Ba3Sr2ZnO6 (C2)

Ba3Sr2ZnO6 was modelled from Sr5CaO6 (C2/m) by replacing 60% of the Sr by Ba in an ordered pattern, then replacing Ca by Zn.

Structure relaxed by HSE06 in the program VASP. Relaxed separately: r2SCAN (VASP), the machine-learned potential MACE-MPA-0+D3(BJ) and PBEsol (VASP).

Computing times, on virtual CPUs of a shared AMD EPYC server
Method | k-points | One run
HSE06 (VASP) | 2×2×2 | 6.9 min on 8 CPUs
PBEsol (VASP) | 5×5×4 | 5.1 min on 2 CPUs
r2SCAN (VASP) | 5×5×4 | 3.8 min on 12 CPUs
mBJ (VASP) | 5×5×4 | 12 min on 2 CPUs
MACE-MPA-0+D3(BJ) | n/a | under 1 s on 1 CPU
One run is the wall time to compute the 12-atom cell from scratch, at fixed geometry with those k-points, plus any analysis of its bands, orbitals and charges, which differs between methods. Semilocal runs correct the energies, forces and stresses of HSE06 (VASP) for a coarse k-mesh, and a single run's time leaves them out.

A machine-learned potential finds that this structure, once disturbed, distorts and gains at least 24 meV per atom. The HSE06 k-mesh is coarse, which can put its gap about 0.1 eV off.

data_Ba3Sr2ZnO6
_symmetry_space_group_name_H-M 'C2'
_symmetry_Int_Tables_number 5
_cell_length_a 6.37
_cell_length_b 11.451
_cell_length_c 6.274
_cell_angle_alpha 90
_cell_angle_beta 106.38
_cell_angle_gamma 90
loop_
_atom_site_label
_atom_site_fract_x
_atom_site_fract_y
_atom_site_fract_z
O1 0.216 0.4957 0.2917
O2 0.2121 0.8163 0.2192
O3 0.2819 0.1531 0.2726
Zn1 0 0.5536 0.5
Ba1 0 0.9932 0
Ba2 0 0.345 0
Sr1 0 0.6603 0
Ba3 0 0.179 0.5
Sr2 0 0.8386 0.5

Ba has 6 O at 2.60 to 3.04 Å; Sr has 6 O at 2.42 to 2.72 Å; Zn has 4 O at 2.04 to 2.25 Å.

Property | HSE06 | r2SCAN | MACE-MPA-0+D3(BJ) | PBEsol
Band gap (eV) | 4.15 | 3.25 | n/a | 2.66
Formation energy (eV/atom) | −2.388 | −2.573 | −2.516 | −2.413
Volume per atom (Å³) | 18.29 | 18.30 | 18.38 | 17.88
Bulk modulus (GPa) | n/a | n/a | 70 | n/a
Harmonic-mean electron mass (m_e) | n/a | 0.371 | n/a | 0.345

In HSE06 the gap is nearly direct.

At 0 K, MACE-MPA-0+D3(BJ) finds no imaginary vibration at the zone centre.